Relaxed structures: InGaPAs

A uniaxial stress strained InGaPAs along [11-20]. Positive strain is tensile. Indices refer to the conventional cell of the ordered crystal (R3m). The atoms and the rest of the lattice relaxed, so that the only stress is the imposed one.

InGaPAs (R3m), -1.5% uniaxial strain along [11-20], relaxed in PBE (VASP):
{"group": "Cm", "cell": {"a": 7.206, "b": 4.079, "c": 7.203, "beta": 109.83}, "sites": [["As", "2a", 0.4949, 0, 0.4868], ["Ga", "2a", 0.1227, 0, 0.3669], ["In", "2a", 0.128, 0.5, 0.8809], ["P", "2a", 0.0044, 0, 0.0155]]}

InGaPAs (R3m), -0.75% uniaxial strain along [11-20], relaxed in PBE (VASP):
{"group": "Cm", "cell": {"a": 7.189, "b": 4.11, "c": 7.186, "beta": 109.66}, "sites": [["As", "2a", 0.0048, 0.5, 0.5135], ["Ga", "2a", 0.3774, 0.5, 0.6329], ["In", "2a", 0.3724, 0, 0.1188], ["P", "2a", 0.4953, 0.5, 0.9849]]}

InGaPAs (R3m), +0.75% uniaxial strain along [11-20], relaxed in PBE (VASP):
{"group": "Cm", "cell": {"a": 7.155, "b": 4.172, "c": 7.152, "beta": 109.3}, "sites": [["As", "2a", 0.0043, 0.5, 0.5139], ["Ga", "2a", 0.3776, 0.5, 0.6325], ["In", "2a", 0.3732, 0, 0.1181], ["P", "2a", 0.4948, 0.5, 0.9855]]}

InGaPAs (R3m), +1.5% uniaxial strain along [11-20], relaxed in PBE (VASP):
{"group": "Cm", "cell": {"a": 7.138, "b": 4.203, "c": 7.135, "beta": 109.11}, "sites": [["As", "2a", 0.004, 0.5, 0.5141], ["Ga", "2a", 0.3777, 0.5, 0.6323], ["In", "2a", 0.3737, 0, 0.1177], ["P", "2a", 0.4946, 0.5, 0.9858]]}

InGaPAs (R3m), +1.5% uniaxial strain along [11-20], other dimensions held, relaxed in PBE (VASP):
{"group": "Cm", "cell": {"a": 7.173, "b": 4.203, "c": 7.169, "beta": 109.48}, "sites": [["As", "2a", 0.0038, 0.5, 0.5141], ["Ga", "2a", 0.3776, 0.5, 0.6324], ["In", "2a", 0.3738, 0, 0.1176], ["P", "2a", 0.4948, 0.5, 0.9858]]}
